Relaxed structures: CuInSe2

The amount of Sn in strained CuInSe2 was varied, by putting it in place of one In atom in cells of 32 and 16 atoms. In each cell the atoms and the lattice normal to the strained plane relaxed.

CuInSe2 (I-42d), under +1.5% of biaxial strain in the (001) plane, relaxed in PBEsol:
{"group": "I-42d", "cell": {"a": 5.849, "c": 11.365}, "sites": [["Cu", "4a", 0, 0, 0], ["In", "4b", 0, 0, 0.5], ["Se", "8d", 0.2169, 0.25, 0.125]]}

Sn substituting for In in CuInSe2 (I-42d), under +1.5% of biaxial strain in the (001) plane, 12.5% Sn, relaxed in PBEsol:
{"group": "I-4", "cell": {"a": 8.271, "c": 22.864}, "sites": [["Cu", "4e", 0, 0, 0.2516], ["Cu", "4f", 0, 0.5, 0.0014], ["Cu", "8g", 0.249, 0.7492, 0.6252], ["In", "2a", 0, 0, 0], ["In", "2c", 0, 0.5, 0.25], ["In", "2d", 0, 0.5, 0.75], ["In", "8g", 0.2466, 0.7515, 0.874], ["Se", "8g", 0.0154, 0.7231, 0.5643], ["Se", "8g", 0.0157, 0.2346, 0.3132], ["Se", "8g", 0.0166, 0.7347, 0.063], ["Se", "8g", 0.0182, 0.2316, 0.811], ["Sn", "2b", 0, 0, 0.5]]}

Sn substituting for In in CuInSe2 (I-42d), under +1.5% of biaxial strain in the (001) plane, 25% Sn, relaxed in PBEsol:
16
Lattice="2.9243 -2.9243 -5.7523 -2.9243 2.9243 -5.7523 5.8486 5.8486 0" pbc="T T T"
Cu 0 0 -11.47
In 2.924 2.924 -11.495
Se 1.277 1.46 -10.046
Se 4.571 4.389 -10.046
Se -1.537 1.705 -7.231
Se 4.403 1.662 -7.186
Se 7.385 4.143 -7.231
Se 1.446 4.187 -7.186
Sn 0 0 -5.751
Cu 2.924 2.924 -5.796
Se 1.729 1.527 -4.298
Se 4.119 4.322 -4.298
Cu 2.906 -0.004 -2.878
In 0.033 2.934 -2.876
In 5.815 2.915 -2.876
Cu 2.943 5.852 -2.878
